Relaxed structures: SrLa4Ag5

The outermost plane of Ag on both faces of a (110) film of SrLa4Ag5 was replaced by Zn, Cd or Au. The film has 30 atoms in its cell. They relaxed, at the in-plane lattice that an earlier step gave it.

A (110) film of SrLa4Ag5, about 8 Å thick, relaxed in PBEsol:
30
Lattice="18.8254 0 0 0 5.3442 0 0 0 18.3442" pbc="T T F"
Sr 0 2.672 6.395
La 3.925 2.672 6.504
La 7.607 2.672 6.513
La 11.219 2.672 6.513
La 14.901 2.672 6.504
Ag 2.093 0 6.694
Ag 5.7 0 6.708
Ag 9.413 0 6.684
Ag 13.126 0 6.708
Ag 16.733 0 6.694
Sr 0 0 9.172
La 3.829 0 9.172
La 7.557 0 9.172
La 11.268 0 9.172
La 14.996 0 9.172
Ag 2.193 2.672 9.172
Ag 5.646 2.672 9.172
Ag 9.413 2.672 9.172
Ag 13.18 2.672 9.172
Ag 16.633 2.672 9.172
Ag 5.7 0 11.637
Ag 13.126 0 11.637
Ag 2.093 0 11.651
Ag 9.413 0 11.661
Ag 16.733 0 11.651
La 3.925 2.672 11.84
La 7.607 2.672 11.831
La 11.219 2.672 11.831
La 14.901 2.672 11.84
Sr 0 2.672 11.949

A (110) film of SrLa4Ag5, about 8 Å thick, relaxed in r2SCAN:
30
Lattice="18.8254 0 0 0 5.3442 0 0 0 18.3442" pbc="T T F"
Sr 0 2.672 6.306
La 3.912 2.672 6.441
La 7.596 2.672 6.411
La 11.229 2.672 6.411
La 14.913 2.672 6.441
Ag 2.059 0 6.636
Ag 9.413 0 6.63
Ag 16.766 0 6.636
Ag 5.696 0 6.652
Ag 13.13 0 6.652
Sr 0 0 9.172
La 3.804 0 9.172
La 7.552 0 9.172
La 11.273 0 9.172
La 15.021 0 9.172
Ag 2.162 2.672 9.172
Ag 5.657 2.672 9.172
Ag 9.413 2.672 9.172
Ag 13.169 2.672 9.172
Ag 16.664 2.672 9.172
Ag 2.059 0 11.708
Ag 5.696 0 11.692
Ag 9.413 0 11.714
Ag 13.13 0 11.692
Ag 16.766 0 11.708
La 3.912 2.672 11.903
La 7.596 2.672 11.933
La 11.229 2.672 11.933
La 14.913 2.672 11.903
Sr 0 2.672 12.038

A (110) film of SrLa4Ag5, about 8 Å thick, with Zn for the outermost Ag, relaxed in PBEsol:
30
Lattice="18.8254 0 0 0 5.3442 0 0 0 18.5536" pbc="T T F"
Sr 0 2.672 6.489
La 7.574 2.672 6.626
La 11.252 2.672 6.626
Zn 2.152 0 6.737
Zn 16.674 0 6.737
La 3.932 2.672 6.672
La 14.894 2.672 6.672
Zn 5.7 0 6.766
Zn 9.413 0 6.767
Zn 13.125 0 6.766
Sr 0 0 9.277
La 3.834 0 9.277
La 7.555 0 9.277
La 11.271 0 9.277
La 14.991 0 9.277
Ag 2.131 2.672 9.277
Ag 5.781 2.672 9.277
Ag 9.413 2.672 9.277
Ag 13.045 2.672 9.277
Ag 16.695 2.672 9.277
Zn 2.152 0 11.816
Zn 5.7 0 11.788
Zn 9.413 0 11.786
Zn 13.125 0 11.788
Zn 16.674 0 11.816
La 3.932 2.672 11.881
La 7.574 2.672 11.928
La 11.252 2.672 11.928
La 14.894 2.672 11.881
Sr 0 2.672 12.065

A (110) film of SrLa4Ag5, about 8 Å thick, with Zn for the outermost Ag, relaxed in r2SCAN:
30
Lattice="18.8254 0 0 0 5.3442 0 0 0 18.5536" pbc="T T F"
Sr 0 2.672 6.385
La 7.568 2.672 6.547
La 11.257 2.672 6.547
La 3.909 2.672 6.594
La 14.917 2.672 6.594
Zn 2.135 0 6.676
Zn 5.676 0 6.71
Zn 9.413 0 6.711
Zn 13.149 0 6.71
Zn 16.69 0 6.676
Sr 0 0 9.277
La 3.809 0 9.277
La 7.546 0 9.277
La 11.279 0 9.277
La 15.016 0 9.277
Ag 2.118 2.672 9.277
Ag 5.754 2.672 9.277
Ag 9.413 2.672 9.277
Ag 13.072 2.672 9.277
Ag 16.707 2.672 9.277
Zn 5.676 0 11.844
Zn 9.413 0 11.842
Zn 13.149 0 11.844
Zn 2.135 0 11.878
Zn 16.69 0 11.878
La 3.909 2.672 11.96
La 7.568 2.672 12.007
La 11.257 2.672 12.007
La 14.917 2.672 11.96
Sr 0 2.672 12.169

A (110) film of SrLa4Ag5, about 8 Å thick, with Cd for the outermost Ag, relaxed in PBEsol:
30
Lattice="18.8254 0 0 0 5.3442 0 0 0 18.5536" pbc="T T F"
Sr 0 2.672 6.355
Cd 5.728 0 6.55
Cd 9.413 0 6.519
Cd 13.097 0 6.55
Cd 2.063 0 6.584
Cd 16.763 0 6.584
La 7.592 2.672 6.55
La 11.234 2.672 6.55
La 3.928 2.672 6.662
La 14.897 2.672 6.662
Sr 0 0 9.277
La 3.862 0 9.277
La 7.577 0 9.277
La 11.249 0 9.277
La 14.963 0 9.277
Ag 2.132 2.672 9.277
Ag 5.813 2.672 9.277
Ag 9.413 2.672 9.277
Ag 13.013 2.672 9.277
Ag 16.693 2.672 9.277
La 3.928 2.672 11.891
La 14.897 2.672 11.891
Cd 2.063 0 11.969
Cd 5.728 0 12.004
Cd 9.413 0 12.035
Cd 13.097 0 12.004
Cd 16.763 0 11.969
La 7.592 2.672 12.003
La 11.234 2.672 12.003
Sr 0 2.672 12.198

A (110) film of SrLa4Ag5, about 8 Å thick, with Cd for the outermost Ag, relaxed in r2SCAN:
30
Lattice="18.8254 0 0 0 5.3442 0 0 0 18.5536" pbc="T T F"
Sr 0 2.672 6.187
La 7.587 2.672 6.441
La 11.239 2.672 6.441
Cd 2.042 0 6.51
Cd 5.71 0 6.491
Cd 9.413 0 6.457
Cd 13.115 0 6.491
Cd 16.784 0 6.51
La 3.904 2.672 6.574
La 14.922 2.672 6.574
Sr 0 0 9.277
La 3.84 0 9.277
La 7.567 0 9.277
La 11.259 0 9.277
La 14.986 0 9.277
Ag 2.125 2.672 9.277
Ag 5.778 2.672 9.277
Ag 9.413 2.672 9.277
Ag 13.048 2.672 9.277
Ag 16.7 2.672 9.277
Cd 2.042 0 12.044
Cd 16.784 0 12.044
La 3.904 2.672 11.979
La 14.922 2.672 11.979
Cd 5.71 0 12.062
Cd 9.413 0 12.096
Cd 13.115 0 12.062
La 7.587 2.672 12.113
La 11.239 2.672 12.113
Sr 0 2.672 12.367

A (110) film of SrLa4Ag5, about 8 Å thick, with Au for the outermost Ag, relaxed in PBEsol:
30
Lattice="18.8254 0 0 0 5.3442 0 0 0 18.5536" pbc="T T F"
Sr 0 2.672 6.523
La 3.863 2.672 6.588
La 7.577 2.672 6.602
La 11.249 2.672 6.602
La 14.963 2.672 6.588
Au 2.091 0 6.874
Au 5.685 0 6.917
Au 9.413 0 6.903
Au 13.14 0 6.917
Au 16.735 0 6.874
Sr 0 0 9.277
La 3.802 0 9.277
La 7.545 0 9.277
La 11.28 0 9.277
La 15.023 0 9.277
Ag 2.165 2.672 9.277
Ag 5.61 2.672 9.277
Ag 9.413 2.672 9.277
Ag 13.215 2.672 9.277
Ag 16.66 2.672 9.277
Au 5.685 0 11.636
Au 13.14 0 11.636
Au 2.091 0 11.68
Au 9.413 0 11.651
Au 16.735 0 11.68
Sr 0 2.672 12.031
La 3.863 2.672 11.966
La 7.577 2.672 11.951
La 11.249 2.672 11.951
La 14.963 2.672 11.966

A (110) film of SrLa4Ag5, about 8 Å thick, with Au for the outermost Ag, relaxed in r2SCAN:
30
Lattice="18.8254 0 0 0 5.3442 0 0 0 18.5536" pbc="T T F"
Sr 0 2.672 6.443
La 3.854 2.672 6.526
La 7.571 2.672 6.517
La 11.254 2.672 6.517
La 14.971 2.672 6.526
Au 2.055 0 6.824
Au 9.413 0 6.848
Au 16.771 0 6.824
Au 5.682 0 6.866
Au 13.144 0 6.866
Sr 0 0 9.277
La 3.786 0 9.277
La 7.544 0 9.277
La 11.281 0 9.277
La 15.039 0 9.277
Ag 2.135 2.672 9.277
Ag 5.624 2.672 9.277
Ag 9.413 2.672 9.277
Ag 13.201 2.672 9.277
Ag 16.691 2.672 9.277
Au 2.055 0 11.729
Au 5.682 0 11.687
Au 9.413 0 11.706
Au 13.144 0 11.687
Au 16.771 0 11.729
La 3.854 2.672 12.027
La 7.571 2.672 12.037
La 11.254 2.672 12.037
La 14.971 2.672 12.027
Sr 0 2.672 12.111
